Relaxed structures: Ru4PdSi5

In Ru4PdSi5, every Ru atom was replaced by V, Mo or W. Each began in the structure of Ru4PdSi5, and the atoms and the lattice relaxed within its symmetry.

Ru4PdSi5 (P4/mmm), relaxed in r2SCAN+SOC:
{"group": "P4/mmm", "cell": {"a": 2.918, "c": 14.894}, "sites": [["Pd", "1b", 0, 0, 0.5], ["Ru", "2g", 0, 0, 0.0978], ["Ru", "2g", 0, 0, 0.2939], ["Si", "1c", 0.5, 0.5, 0], ["Si", "2h", 0.5, 0.5, 0.1954], ["Si", "2h", 0.5, 0.5, 0.3912]]}

Ru4PdSi5 (P4/mmm), relaxed in HSE06:
{"group": "P4/mmm", "cell": {"a": 2.902, "c": 14.911}, "sites": [["Pd", "1b", 0, 0, 0.5], ["Ru", "2g", 0, 0, 0.0974], ["Ru", "2g", 0, 0, 0.2928], ["Si", "1c", 0.5, 0.5, 0], ["Si", "2h", 0.5, 0.5, 0.1944], ["Si", "2h", 0.5, 0.5, 0.3896]]}

V4PdSi5 (P4/mmm), unstable to distortion according to a learned potential, relaxed in PBEsol:
{"group": "P4/mmm", "cell": {"a": 3.102, "c": 13.384}, "sites": [["Pd", "1b", 0, 0, 0.5], ["Si", "1c", 0.5, 0.5, 0], ["Si", "2h", 0.5, 0.5, 0.1925], ["Si", "2h", 0.5, 0.5, 0.383], ["V", "2g", 0, 0, 0.0956], ["V", "2g", 0, 0, 0.289]]}

V4PdSi5 (P4/mmm), unstable to distortion according to a learned potential, relaxed in r2SCAN+SOC:
{"group": "P4/mmm", "cell": {"a": 3.123, "c": 13.372}, "sites": [["Pd", "1b", 0, 0, 0.5], ["Si", "1c", 0.5, 0.5, 0], ["Si", "2h", 0.5, 0.5, 0.1923], ["Si", "2h", 0.5, 0.5, 0.3811], ["V", "2g", 0, 0, 0.0966], ["V", "2g", 0, 0, 0.2886]]}

V4PdSi5 (P4/mmm), unstable to distortion according to a learned potential, relaxed in HSE06:
{"group": "P4/mmm", "cell": {"a": 3.137, "c": 13.208}, "sites": [["Pd", "1b", 0, 0, 0.5], ["Si", "1c", 0.5, 0.5, 0], ["Si", "2h", 0.5, 0.5, 0.1919], ["Si", "2h", 0.5, 0.5, 0.3787], ["V", "2g", 0, 0, 0.1036], ["V", "2g", 0, 0, 0.2853]]}

Mo4PdSi5 (P4/mmm), unstable to distortion according to a learned potential, relaxed in PBEsol:
{"group": "P4/mmm", "cell": {"a": 3.071, "c": 14.586}, "sites": [["Mo", "2g", 0, 0, 0.1002], ["Mo", "2g", 0, 0, 0.3005], ["Pd", "1b", 0, 0, 0.5], ["Si", "1c", 0.5, 0.5, 0], ["Si", "2h", 0.5, 0.5, 0.1995], ["Si", "2h", 0.5, 0.5, 0.3925]]}

Mo4PdSi5 (P4/mmm), unstable to distortion according to a learned potential, relaxed in r2SCAN+SOC:
{"group": "P4/mmm", "cell": {"a": 3.089, "c": 14.59}, "sites": [["Mo", "2g", 0, 0, 0.1001], ["Mo", "2g", 0, 0, 0.3003], ["Pd", "1b", 0, 0, 0.5], ["Si", "1c", 0.5, 0.5, 0], ["Si", "2h", 0.5, 0.5, 0.1995], ["Si", "2h", 0.5, 0.5, 0.3906]]}

Mo4PdSi5 (P4/mmm), unstable to distortion according to a learned potential, relaxed in HSE06:
{"group": "P4/mmm", "cell": {"a": 3.081, "c": 14.559}, "sites": [["Mo", "2g", 0, 0, 0.0997], ["Mo", "2g", 0, 0, 0.3001], ["Pd", "1b", 0, 0, 0.5], ["Si", "1c", 0.5, 0.5, 0], ["Si", "2h", 0.5, 0.5, 0.1989], ["Si", "2h", 0.5, 0.5, 0.3883]]}

W4PdSi5 (P4/mmm), unstable to distortion according to a learned potential, relaxed in PBEsol:
{"group": "P4/mmm", "cell": {"a": 3.076, "c": 14.683}, "sites": [["Pd", "1b", 0, 0, 0.5], ["Si", "1c", 0.5, 0.5, 0], ["Si", "2h", 0.5, 0.5, 0.2005], ["Si", "2h", 0.5, 0.5, 0.3945], ["W", "2g", 0, 0, 0.1], ["W", "2g", 0, 0, 0.3012]]}

W4PdSi5 (P4/mmm), unstable to distortion according to a learned potential, relaxed in r2SCAN+SOC:
{"group": "P4/mmm", "cell": {"a": 3.081, "c": 14.742}, "sites": [["Pd", "1b", 0, 0, 0.5], ["Si", "1c", 0.5, 0.5, 0], ["Si", "2h", 0.5, 0.5, 0.2008], ["Si", "2h", 0.5, 0.5, 0.3933], ["W", "2g", 0, 0, 0.1001], ["W", "2g", 0, 0, 0.3013]]}

W4PdSi5 (P4/mmm), unstable to distortion according to a learned potential, relaxed in HSE06:
{"group": "P4/mmm", "cell": {"a": 3.088, "c": 14.667}, "sites": [["Pd", "1b", 0, 0, 0.5], ["Si", "1c", 0.5, 0.5, 0], ["Si", "2h", 0.5, 0.5, 0.1998], ["Si", "2h", 0.5, 0.5, 0.3914], ["W", "2g", 0, 0, 0.0992], ["W", "2g", 0, 0, 0.3012]]}

Mo4PdSi5 (P4/mmm), held on the lattice of Ru4PdSi5, relaxed in r2SCAN:
{"group": "P4/mmm", "cell": {"a": 2.918, "c": 14.895}, "sites": [["Mo", "2g", 0, 0, 0.1013], ["Mo", "2g", 0, 0, 0.3031], ["Pd", "1b", 0, 0, 0.5], ["Si", "1c", 0.5, 0.5, 0], ["Si", "2h", 0.5, 0.5, 0.2029], ["Si", "2h", 0.5, 0.5, 0.3967]]}

Mo4PdSi5 (P4/mmm), held on the lattice of Ru4PdSi5, relaxed in PBEsol:
{"group": "P4/mmm", "cell": {"a": 2.917, "c": 14.814}, "sites": [["Mo", "2g", 0, 0, 0.1011], ["Mo", "2g", 0, 0, 0.3028], ["Pd", "1b", 0, 0, 0.5], ["Si", "1c", 0.5, 0.5, 0], ["Si", "2h", 0.5, 0.5, 0.2023], ["Si", "2h", 0.5, 0.5, 0.3969]]}

Mo4PdSi5 (P4/mmm), held on the lattice of Ru4PdSi5, relaxed in r2SCAN+SOC:
{"group": "P4/mmm", "cell": {"a": 2.918, "c": 14.894}, "sites": [["Mo", "2g", 0, 0, 0.1013], ["Mo", "2g", 0, 0, 0.3031], ["Pd", "1b", 0, 0, 0.5], ["Si", "1c", 0.5, 0.5, 0], ["Si", "2h", 0.5, 0.5, 0.2029], ["Si", "2h", 0.5, 0.5, 0.3967]]}

Mo4PdSi5 (P4/mmm), held on the lattice of Ru4PdSi5, relaxed in HSE06:
{"group": "P4/mmm", "cell": {"a": 2.902, "c": 14.917}, "sites": [["Mo", "2g", 0, 0, 0.1012], ["Mo", "2g", 0, 0, 0.3032], ["Pd", "1b", 0, 0, 0.5], ["Si", "1c", 0.5, 0.5, 0], ["Si", "2h", 0.5, 0.5, 0.2032], ["Si", "2h", 0.5, 0.5, 0.3958]]}
